Crystal record: NaLiClBr (R3m)

This crystal was modelled from CsLiClBr (R3m; itself made from LiCl by substitution) by replacing Cs by Tl, then replacing Tl by K, then replacing K by Na.

How was it computed?
We optimised the atoms and lattice with plane-wave PBE in GPAW, keeping the symmetry. We then ran G0W0@PBEsol (VASP) on the result. For comparison we relaxed it with the machine-learned potential PET-OMAD-S.

Computing times, on virtual CPUs of a shared server
Method | k-points | One run
PBE (GPAW) | 9×9×9 | 98 s on 2 CPUs
r2SCAN (VASP) | 9×9×9 | not given
HSE06 (Quantum ESPRESSO) | 5×5×5 | not given
G0W0@PBEsol (VASP) | 4×4×4 | not given
PET-OMAD-S | n/a | under 1 s on 1 CPU
One run is the wall time to compute the 4-atom cell from scratch, at fixed geometry with those k-points, plus any analysis of its bands, orbitals and charges, which differs between methods.

The G0W0@PBEsol gap is rough, as its k-mesh is coarse. The formation energy's elemental references include the Br2 molecule.

Where are the atoms?
data_NaLiClBr
_symmetry_space_group_name_H-M 'R3m'
_symmetry_Int_Tables_number 160
_cell_length_a 3.949
_cell_length_b 3.949
_cell_length_c 19.555
_cell_angle_alpha 90
_cell_angle_beta 90
_cell_angle_gamma 120
loop_
_atom_site_label
_atom_site_fract_x
_atom_site_fract_y
_atom_site_fract_z
Li1 0 0 0.003
Cl1 0 0 0.744
Br1 0 0 0.2579
Na1 0 0 0.4951

Na has 3 Br at 2.96 and 3 Cl at 2.82 Å; Li has 3 Br at 2.75 and 3 Cl at 2.70 Å.

What does the calculation predict?
Property | PBE | G0W0@PBEsol | PET-OMAD-S
Band gap (eV) | 4.49 | 6.91 | n/a
Formation energy (eV/atom) | −1.726 | n/a | −1.737
Volume per atom (Å³) | 22.01 | n/a | 20.93
Bulk modulus (GPa) | 25 | n/a | 27
Harmonic-mean electron mass (m_e) | 0.387 | n/a | n/a
Shear modulus (GPa) | 10 | n/a | 16

In PBE the gap is direct; the valence edge is mainly Br p.

What is known of its stability?
At 0 K, PBE finds no imaginary vibration at the zone centre.